Relaxed structures: CdZn5S4Te2

In CdZn5S4Te2, one S atom in 16 (site 4 of 4) was replaced by P or As. All runs used one cell of 48 atoms, in which the atoms and the lattice relaxed.

P substituting for S (site 4 of 4) in CdZn5S4Te2 (P3m1), 1 in 16, relaxed in r2SCAN:
{"group": "P3m1", "cell": {"a": 8.055, "c": 20.02}, "sites": [["Cd", "1b", "1/3", "2/3", 0.0131], ["Cd", "3d", 0.3244, 0.1622, 0.0102], ["P", "1a", 0, 0, 0.0576], ["S", "1a", 0, 0, 0.3602], ["S", "1b", "1/3", "2/3", 0.2076], ["S", "1b", "1/3", "2/3", 0.8831], ["S", "3d", 0.0008, 0.5004, 0.3606], ["S", "3d", 0.335, 0.1675, 0.8809], ["S", "3d", 0.3354, 0.1677, 0.2094], ["S", "3d", 0.5017, 0.0034, 0.0567], ["Te", "1a", 0, 0, 0.716], ["Te", "1b", "1/3", "2/3", 0.5311], ["Te", "3d", 0.0003, 0.5002, 0.7155], ["Te", "3d", 0.3331, 0.1665, 0.5311], ["Zn", "1a", 0, 0, 0.1718], ["Zn", "1a", 0, 0, 0.475], ["Zn", "1a", 0, 0, 0.8509], ["Zn", "1b", "1/3", "2/3", 0.3237], ["Zn", "1b", "1/3", "2/3", 0.6612], ["Zn", "3d", 0.0002, 0.5001, 0.4755], ["Zn", "3d", 0.0003, 0.5001, 0.85], ["Zn", "3d", 0.3329, 0.1665, 0.6615], ["Zn", "3d", 0.3345, 0.1673, 0.3248], ["Zn", "3d", 0.5013, 0.0026, 0.1733]]}

P substituting for S (site 4 of 4) in CdZn5S4Te2 (P3m1), 1 in 16, relaxed in PBEsol:
{"group": "P3m1", "cell": {"a": 7.99, "c": 19.884}, "sites": [["Cd", "1b", "1/3", "2/3", 0.0129], ["Cd", "3d", 0.3245, 0.1623, 0.01], ["P", "1a", 0, 0, 0.0575], ["S", "1a", 0, 0, 0.3598], ["S", "1b", "1/3", "2/3", 0.2072], ["S", "1b", "1/3", "2/3", 0.8834], ["S", "3d", 0.0008, 0.5004, 0.3603], ["S", "3d", 0.335, 0.1675, 0.8811], ["S", "3d", 0.3353, 0.1676, 0.2091], ["S", "3d", 0.5017, 0.0035, 0.0563], ["Te", "1a", 0, 0, 0.7167], ["Te", "1b", "1/3", "2/3", 0.5314], ["Te", "3d", 0.0003, 0.5001, 0.7161], ["Te", "3d", 0.333, 0.1665, 0.5314], ["Zn", "1a", 0, 0, 0.1721], ["Zn", "1a", 0, 0, 0.4748], ["Zn", "1a", 0, 0, 0.8513], ["Zn", "1b", "1/3", "2/3", 0.3236], ["Zn", "1b", "1/3", "2/3", 0.6613], ["Zn", "3d", 0.0002, 0.5001, 0.4753], ["Zn", "3d", 0.0004, 0.5002, 0.8503], ["Zn", "3d", 0.3328, 0.1664, 0.6615], ["Zn", "3d", 0.3346, 0.1673, 0.3248], ["Zn", "3d", 0.5013, 0.0025, 0.1731]]}

As substituting for S (site 4 of 4) in CdZn5S4Te2 (P3m1), 1 in 16, relaxed in r2SCAN:
{"group": "P3m1", "cell": {"a": 8.065, "c": 20.058}, "sites": [["As", "1a", 0, 0, 0.0582], ["Cd", "1b", "1/3", "2/3", 0.0126], ["Cd", "3d", 0.3324, 0.1662, 0.0081], ["S", "1a", 0, 0, 0.3606], ["S", "1b", "1/3", "2/3", 0.208], ["S", "1b", "1/3", "2/3", 0.8828], ["S", "3d", 0.0011, 0.5005, 0.3612], ["S", "3d", 0.3359, 0.1679, 0.8796], ["S", "3d", 0.3366, 0.1683, 0.2105], ["S", "3d", 0.5012, 0.0025, 0.0572], ["Te", "1a", 0, 0, 0.7157], ["Te", "1b", "1/3", "2/3", 0.5311], ["Te", "3d", 0.0005, 0.5002, 0.7148], ["Te", "3d", 0.3331, 0.1665, 0.5311], ["Zn", "1a", 0, 0, 0.1762], ["Zn", "1a", 0, 0, 0.4754], ["Zn", "1a", 0, 0, 0.8503], ["Zn", "1b", "1/3", "2/3", 0.3242], ["Zn", "1b", "1/3", "2/3", 0.6608], ["Zn", "3d", 0.0002, 0.5001, 0.4759], ["Zn", "3d", 0.001, 0.5005, 0.8485], ["Zn", "3d", 0.3325, 0.1663, 0.6613], ["Zn", "3d", 0.3353, 0.1676, 0.3258], ["Zn", "3d", 0.5012, 0.0025, 0.1739]]}

As substituting for S (site 4 of 4) in CdZn5S4Te2 (P3m1), 1 in 16, relaxed in PBEsol:
{"group": "P3m1", "cell": {"a": 7.999, "c": 19.926}, "sites": [["As", "1a", 0, 0, 0.0582], ["Cd", "1b", "1/3", "2/3", 0.0124], ["Cd", "3d", 0.3327, 0.1663, 0.0078], ["S", "1a", 0, 0, 0.3602], ["S", "1b", "1/3", "2/3", 0.2077], ["S", "1b", "1/3", "2/3", 0.883], ["S", "3d", 0.0012, 0.5006, 0.3609], ["S", "3d", 0.3359, 0.168, 0.8798], ["S", "3d", 0.3365, 0.1683, 0.2102], ["S", "3d", 0.5012, 0.0024, 0.0569], ["Te", "1a", 0, 0, 0.7165], ["Te", "1b", "1/3", "2/3", 0.5313], ["Te", "3d", 0.0004, 0.5002, 0.7153], ["Te", "3d", 0.3329, 0.1665, 0.5313], ["Zn", "1a", 0, 0, 0.1767], ["Zn", "1a", 0, 0, 0.475], ["Zn", "1a", 0, 0, 0.851], ["Zn", "1b", "1/3", "2/3", 0.3242], ["Zn", "1b", "1/3", "2/3", 0.6608], ["Zn", "3d", 0.0002, 0.5001, 0.4757], ["Zn", "3d", 0.0013, 0.5006, 0.8488], ["Zn", "3d", 0.3323, 0.1661, 0.6613], ["Zn", "3d", 0.3355, 0.1677, 0.3258], ["Zn", "3d", 0.5011, 0.0023, 0.1737]]}
